Crystal record: CrPSe4 (C2/m)

The starting structure is that of CrPS4 (C2), with S replaced by Se.

We optimised the atoms and lattice with plane-wave rev-vdW-DF2 in VASP, keeping the symmetry. We then ran the hybrid HSE06 (VASP) on the result.

Computing times, on virtual CPUs of a shared server
Method | k-points | One run
rev-vdW-DF2 (VASP) | 4×4×4 | 5.9 min on 8 CPUs
HSE06 (VASP) | 2×2×2 | 9 min on 8 CPUs
One run is the wall time to compute the 12-atom cell from scratch, at fixed geometry with those k-points, plus any analysis of its bands, orbitals and charges, which differs between methods.

The formation energy's elemental references include orthorhombic P. The spins were started parallel, and another order may lie lower.

The crystal is monoclinic (C2/m). Its primitive cell in fractional coordinates:
a, b, c = 6.933, 6.933, 6.331 Å; α, β, γ = 91.19°, 91.19°, 65.97°
P 0.0354 0.5511 0.158
P 0.4489 0.9646 0.842
Cr 0.489 0.511 0
Cr 0.9954 0.0046 0
Se 0.365 0.8806 0.1643
Se 0.1194 0.635 0.8357
Se 0.8392 0.3548 0.2055
Se 0.6452 0.1608 0.7945
Se 0.6213 0.6477 0.697
Se 0.3523 0.3787 0.303
Se 0.1321 0.1369 0.697
Se 0.8631 0.8679 0.303

Cr has 6 Se at 2.51 to 2.56 Å; P has 4 Se at 2.22 to 2.31 Å.

Method | Band gap (eV) | Formation energy (eV/atom) | Spin moment per atom (μB) | Volume per atom (Å³)
rev-vdW-DF2 | 0.00 | −0.230 | 0.50 | 23.16
HSE06 | 0.99 | n/a | 0.50 | n/a

It has no band gap in rev-vdW-DF2.